Relaxed structures: Ge2S3Se

In Ge2S3Se, every Ge atom was replaced by Zr, Hf or W. Each began in the structure of Ge2S3Se, and the atoms and the lattice relaxed within its symmetry.

Ge2S3Se (P3m1), relaxed in rev-vdW-DF2 (VASP):
{"group": "P3m1", "cell": {"a": 3.475, "c": 23.539}, "sites": [["Ge", "1b", "1/3", "2/3", 0.4434], ["Ge", "1b", "1/3", "2/3", 0.9317], ["Ge", "1c", "2/3", "1/3", 0.1868], ["Ge", "1c", "2/3", "1/3", 0.6879], ["S", "1a", 0, 0, 0.246], ["S", "1a", 0, 0, 0.5025], ["S", "1a", 0, 0, 0.7471], ["S", "1b", "1/3", "2/3", 0.1277], ["S", "1b", "1/3", "2/3", 0.6289], ["S", "1c", "2/3", "1/3", 0.8726], ["Se", "1a", 0, 0, 0.9986], ["Se", "1c", "2/3", "1/3", 0.3766]]}

Zr2S3Se (P3m1), relaxed in rev-vdW-DF2 (VASP):
{"group": "P3m1", "cell": {"a": 3.685, "c": 23.901}, "sites": [["S", "1a", 0, 0, 0.248], ["S", "1a", 0, 0, 0.5028], ["S", "1a", 0, 0, 0.748], ["S", "1b", "1/3", "2/3", 0.127], ["S", "1b", "1/3", "2/3", 0.6271], ["S", "1c", "2/3", "1/3", 0.8723], ["Se", "1a", 0, 0, 0.0008], ["Se", "1c", "2/3", "1/3", 0.3743], ["Zr", "1b", "1/3", "2/3", 0.4435], ["Zr", "1b", "1/3", "2/3", 0.9314], ["Zr", "1c", "2/3", "1/3", 0.1874], ["Zr", "1c", "2/3", "1/3", 0.6875]]}

Hf2S3Se (P3m1), relaxed in rev-vdW-DF2 (VASP):
{"group": "P3m1", "cell": {"a": 3.646, "c": 23.972}, "sites": [["Hf", "1b", "1/3", "2/3", 0.4434], ["Hf", "1b", "1/3", "2/3", 0.9315], ["Hf", "1c", "2/3", "1/3", 0.1874], ["Hf", "1c", "2/3", "1/3", 0.6876], ["S", "1a", 0, 0, 0.2474], ["S", "1a", 0, 0, 0.5024], ["S", "1a", 0, 0, 0.7476], ["S", "1b", "1/3", "2/3", 0.1274], ["S", "1b", "1/3", "2/3", 0.6276], ["S", "1c", "2/3", "1/3", 0.8727], ["Se", "1a", 0, 0, 0.0001], ["Se", "1c", "2/3", "1/3", 0.375]]}

W2S3Se (P3m1), unstable to distortion according to a learned potential, relaxed in rev-vdW-DF2 (VASP):
{"group": "P3m1", "cell": {"a": 3.209, "c": 24.662}, "sites": [["S", "1a", 0, 0, 0.2517], ["S", "1a", 0, 0, 0.5075], ["S", "1a", 0, 0, 0.7511], ["S", "1b", "1/3", "2/3", 0.1239], ["S", "1b", "1/3", "2/3", 0.6234], ["S", "1c", "2/3", "1/3", 0.8675], ["Se", "1a", 0, 0, 0.003], ["Se", "1c", "2/3", "1/3", 0.3719], ["W", "1b", "1/3", "2/3", 0.4443], ["W", "1b", "1/3", "2/3", 0.9307], ["W", "1c", "2/3", "1/3", 0.1878], ["W", "1c", "2/3", "1/3", 0.6873]]}

W2S3Se (P3m1), held on the lattice of Ge2S3Se, relaxed in rev-vdW-DF2 (VASP):
{"group": "P3m1", "cell": {"a": 3.475, "c": 23.506}, "sites": [["S", "1a", 0, 0, 0.2486], ["S", "1a", 0, 0, 0.5038], ["S", "1a", 0, 0, 0.7487], ["S", "1b", "1/3", "2/3", 0.1266], ["S", "1b", "1/3", "2/3", 0.6266], ["S", "1c", "2/3", "1/3", 0.871], ["Se", "1a", 0, 0, 0.0007], ["Se", "1c", "2/3", "1/3", 0.374], ["W", "1b", "1/3", "2/3", 0.4438], ["W", "1b", "1/3", "2/3", 0.9309], ["W", "1c", "2/3", "1/3", 0.1876], ["W", "1c", "2/3", "1/3", 0.6876]]}
